Relaxed structures: Hf2TiC3

The amount of N in Hf2TiC3 was varied, by putting it in place of one C atom (site 1 of 2) in cells of 30 and 12 atoms. In each cell the atoms and the lattice relaxed.

Hf2TiC3 (Immm), relaxed in LAK (VASP):
{"group": "Immm", "cell": {"a": 3.233, "b": 4.582, "c": 9.689}, "sites": [["C", "2d", 0, 0.5, 0], ["C", "4j", 0, 0.5, 0.3387], ["Hf", "4i", 0, 0, 0.3339], ["Ti", "2a", 0, 0, 0]]}

N substituting for C (site 1 of 2) in Hf2TiC3 (Immm), 6.67% N, relaxed in PBEsol (VASP):
30
Lattice="4.785 2.2547 -4.7765 4.785 2.2547 4.7765 6.3807 -4.5109 0" pbc="T T T"
C 9.563 -2.255 -3.241
Hf 6.381 -0.015 -3.189
Hf 9.571 -0.001 -3.191
C 6.381 2.246 -3.24
Hf 7.976 -2.258 -1.589
Hf 11.168 -2.254 -1.589
Hf 7.975 2.254 -1.594
C 4.79 -0.008 -1.539
C 7.978 -0.005 -1.537
C 11.165 -0.001 -1.531
C 6.38 -2.256 -0.006
C 9.57 -2.245 0.001
Ti 0.01 0.002 0.001
Ti 3.19 0 0.006
Ti 6.371 -0.003 0.001
Ti 9.549 0.001 -0.011
Ti 12.782 -0.003 -0.011
C 9.573 2.237 0
C 12.76 2.243 0.001
C 6.377 2.271 0
C 4.784 0.008 1.536
C 7.983 -0.001 1.536
Hf 7.975 -2.256 1.586
Hf 11.165 -2.242 1.588
N 11.165 -0.001 1.574
Hf 7.975 2.254 1.587
C 9.568 -2.252 3.24
Hf 6.378 -0.003 3.188
Hf 9.57 0.001 3.187
C 6.376 2.262 3.237

N substituting for C (site 1 of 2) in Hf2TiC3 (Immm), 16.7% N, relaxed in PBEsol (VASP):
12
Lattice="-1.5921 -2.2486 4.7679 1.5921 2.2486 4.7679 -3.1849 4.4976 0" pbc="T T T"
Hf -1.595 2.236 1.583
Hf 0.003 0.004 3.179
C -3.185 2.249 3.236
C 0 2.249 3.236
C -1.592 0 4.764
Ti -4.759 2.249 4.76
Ti -1.61 2.249 4.76
C -1.593 4.498 4.767
C -3.185 2.249 6.299
N 0 2.249 6.334
Hf 0.003 0.013 6.351
Hf -1.595 2.245 7.947

N substituting for C (site 1 of 2) in Hf2TiC3 (Immm), 16.7% N, relaxed in LDA (Quantum ESPRESSO):
12
Lattice="-1.5816 -2.2343 4.7361 1.5816 2.2343 4.7361 -3.1634 4.4688 0" pbc="T T T"
Hf -1.584 2.222 1.573
Hf 0.002 0.003 3.157
C -3.163 2.234 3.217
C 0 2.234 3.217
C -1.582 0 4.732
Ti -4.73 2.234 4.73
Ti -1.597 2.235 4.73
C -1.582 4.469 4.735
Hf 0.002 0.013 6.309
C -3.163 2.234 6.255
N 0 2.234 6.285
Hf -1.584 2.231 7.893

N substituting for C (site 1 of 2) in Hf2TiC3 (Immm), 16.7% N, relaxed in LAK (VASP):
12
Lattice="-1.6127 -2.2765 4.831 1.6127 2.2765 4.831 -3.2263 4.5537 0" pbc="T T T"
Hf -1.616 2.271 1.603
Hf -3.22 4.56 3.228
C -3.226 2.277 3.273
C 0 2.277 3.273
C -1.613 0 4.827
Ti -4.818 2.281 4.819
Ti -1.634 2.273 4.819
C -1.613 4.554 4.831
Hf 0.003 0.006 6.434
C -3.226 2.277 6.386
N 0 2.277 6.42
Hf -1.619 2.27 8.059
